Relaxed structures: Sr2MnO2Cl2

A uniaxial stress strained Sr2MnO2Cl2 along [001]. Positive strain is tensile. The atoms and the rest of the lattice relaxed, so that the only stress is the imposed one.

Sr2MnO2Cl2 (I4/mmm), -1.6% uniaxial strain along [001], spin-polarized, relaxed in r2SCAN:
{"group": "I4/mmm", "cell": {"a": 4.163, "c": 14.892}, "sites": [["Cl", "4e", 0, 0, 0.1834], ["Mn", "2a", 0, 0, 0], ["O", "4c", 0, 0.5, 0], ["Sr", "4e", 0, 0, 0.3916]]}

Sr2MnO2Cl2 (I4/mmm), -1.6% uniaxial strain along [001], spin-polarized, relaxed in PBEsol:
{"group": "I4/mmm", "cell": {"a": 4.03, "c": 14.972}, "sites": [["Cl", "4e", 0, 0, 0.1837], ["Mn", "2a", 0, 0, 0], ["O", "4c", 0, 0.5, 0], ["Sr", "4e", 0, 0, 0.3907]]}

Sr2MnO2Cl2 (I4/mmm), -1.6% uniaxial strain along [001], spin-polarized, relaxed in r2SCAN+rVV10:
{"group": "I4/mmm", "cell": {"a": 4.146, "c": 14.762}, "sites": [["Cl", "4e", 0, 0, 0.1839], ["Mn", "2a", 0, 0, 0], ["O", "4c", 0, 0.5, 0], ["Sr", "4e", 0, 0, 0.3911]]}

Sr2MnO2Cl2 (I4/mmm), -1.6% uniaxial strain along [001], spin-polarized, relaxed in HSE06:
{"group": "I4/mmm", "cell": {"a": 4.17, "c": 14.954}, "sites": [["Cl", "4e", 0, 0, 0.1832], ["Mn", "2a", 0, 0, 0], ["O", "4c", 0, 0.5, 0], ["Sr", "4e", 0, 0, 0.3924]]}

Sr2MnO2Cl2 (I4/mmm), -0.8% uniaxial strain along [001], spin-polarized, relaxed in r2SCAN:
{"group": "I4/mmm", "cell": {"a": 4.158, "c": 15.013}, "sites": [["Cl", "4e", 0, 0, 0.183], ["Mn", "2a", 0, 0, 0], ["O", "4c", 0, 0.5, 0], ["Sr", "4e", 0, 0, 0.392]]}

Sr2MnO2Cl2 (I4/mmm), -0.8% uniaxial strain along [001], spin-polarized, relaxed in PBEsol:
{"group": "I4/mmm", "cell": {"a": 4.024, "c": 15.093}, "sites": [["Cl", "4e", 0, 0, 0.1833], ["Mn", "2a", 0, 0, 0], ["O", "4c", 0, 0.5, 0], ["Sr", "4e", 0, 0, 0.3912]]}

Sr2MnO2Cl2 (I4/mmm), -0.8% uniaxial strain along [001], spin-polarized, relaxed in r2SCAN+rVV10:
{"group": "I4/mmm", "cell": {"a": 4.14, "c": 14.882}, "sites": [["Cl", "4e", 0, 0, 0.1836], ["Mn", "2a", 0, 0, 0], ["O", "4c", 0, 0.5, 0], ["Sr", "4e", 0, 0, 0.3915]]}

Sr2MnO2Cl2 (I4/mmm), -0.8% uniaxial strain along [001], spin-polarized, relaxed in HSE06:
{"group": "I4/mmm", "cell": {"a": 4.165, "c": 15.076}, "sites": [["Cl", "4e", 0, 0, 0.1827], ["Mn", "2a", 0, 0, 0], ["O", "4c", 0, 0.5, 0], ["Sr", "4e", 0, 0, 0.3928]]}

Sr2MnO2Cl2 (I4/mmm), +0.8% uniaxial strain along [001], spin-polarized, relaxed in r2SCAN:
{"group": "I4/mmm", "cell": {"a": 4.148, "c": 15.255}, "sites": [["Cl", "4e", 0, 0, 0.1821], ["Mn", "2a", 0, 0, 0], ["O", "4c", 0, 0.5, 0], ["Sr", "4e", 0, 0, 0.3929]]}

Sr2MnO2Cl2 (I4/mmm), +0.8% uniaxial strain along [001], spin-polarized, relaxed in PBEsol:
{"group": "I4/mmm", "cell": {"a": 4.015, "c": 15.337}, "sites": [["Cl", "4e", 0, 0, 0.1824], ["Mn", "2a", 0, 0, 0], ["O", "4c", 0, 0.5, 0], ["Sr", "4e", 0, 0, 0.3921]]}

Sr2MnO2Cl2 (I4/mmm), +0.8% uniaxial strain along [001], spin-polarized, relaxed in r2SCAN+rVV10:
{"group": "I4/mmm", "cell": {"a": 4.129, "c": 15.122}, "sites": [["Cl", "4e", 0, 0, 0.1828], ["Mn", "2a", 0, 0, 0], ["O", "4c", 0, 0.5, 0], ["Sr", "4e", 0, 0, 0.3922]]}

Sr2MnO2Cl2 (I4/mmm), +0.8% uniaxial strain along [001], spin-polarized, relaxed in HSE06:
{"group": "I4/mmm", "cell": {"a": 4.157, "c": 15.319}, "sites": [["Cl", "4e", 0, 0, 0.1815], ["Mn", "2a", 0, 0, 0], ["O", "4c", 0, 0.5, 0], ["Sr", "4e", 0, 0, 0.3939]]}

Sr2MnO2Cl2 (I4/mmm), +1.6% uniaxial strain along [001], spin-polarized, relaxed in r2SCAN:
{"group": "I4/mmm", "cell": {"a": 4.144, "c": 15.376}, "sites": [["Cl", "4e", 0, 0, 0.1815], ["Mn", "2a", 0, 0, 0], ["O", "4c", 0, 0.5, 0], ["Sr", "4e", 0, 0, 0.3934]]}

Sr2MnO2Cl2 (I4/mmm), +1.6% uniaxial strain along [001], spin-polarized, relaxed in PBEsol:
{"group": "I4/mmm", "cell": {"a": 4.011, "c": 15.459}, "sites": [["Cl", "4e", 0, 0, 0.1818], ["Mn", "2a", 0, 0, 0], ["O", "4c", 0, 0.5, 0], ["Sr", "4e", 0, 0, 0.3927]]}

Sr2MnO2Cl2 (I4/mmm), +1.6% uniaxial strain along [001], spin-polarized, relaxed in r2SCAN+rVV10:
{"group": "I4/mmm", "cell": {"a": 4.124, "c": 15.242}, "sites": [["Cl", "4e", 0, 0, 0.1824], ["Mn", "2a", 0, 0, 0], ["O", "4c", 0, 0.5, 0], ["Sr", "4e", 0, 0, 0.3927]]}

Sr2MnO2Cl2 (I4/mmm), +1.6% uniaxial strain along [001], spin-polarized, relaxed in HSE06:
{"group": "I4/mmm", "cell": {"a": 4.153, "c": 15.44}, "sites": [["Cl", "4e", 0, 0, 0.1807], ["Mn", "2a", 0, 0, 0], ["O", "4c", 0, 0.5, 0], ["Sr", "4e", 0, 0, 0.3945]]}

Sr2MnO2Cl2 (I4/mmm), +1.6% uniaxial strain along [001], other dimensions held, spin-polarized, relaxed in r2SCAN:
{"group": "I4/mmm", "cell": {"a": 4.153, "c": 15.376}, "sites": [["Cl", "4e", 0, 0, 0.1814], ["Mn", "2a", 0, 0, 0], ["O", "4c", 0, 0.5, 0], ["Sr", "4e", 0, 0, 0.3935]]}

Sr2MnO2Cl2 (I4/mmm), +1.6% uniaxial strain along [001], other dimensions held, spin-polarized, relaxed in PBEsol:
{"group": "I4/mmm", "cell": {"a": 4.019, "c": 15.459}, "sites": [["Cl", "4e", 0, 0, 0.1817], ["Mn", "2a", 0, 0, 0], ["O", "4c", 0, 0.5, 0], ["Sr", "4e", 0, 0, 0.3928]]}

Sr2MnO2Cl2 (I4/mmm), +1.6% uniaxial strain along [001], other dimensions held, spin-polarized, relaxed in r2SCAN+rVV10:
{"group": "I4/mmm", "cell": {"a": 4.135, "c": 15.242}, "sites": [["Cl", "4e", 0, 0, 0.1823], ["Mn", "2a", 0, 0, 0], ["O", "4c", 0, 0.5, 0], ["Sr", "4e", 0, 0, 0.3928]]}

Sr2MnO2Cl2 (I4/mmm), +1.6% uniaxial strain along [001], other dimensions held, spin-polarized, relaxed in HSE06:
{"group": "I4/mmm", "cell": {"a": 4.161, "c": 15.44}, "sites": [["Cl", "4e", 0, 0, 0.1806], ["Mn", "2a", 0, 0, 0], ["O", "4c", 0, 0.5, 0], ["Sr", "4e", 0, 0, 0.3945]]}
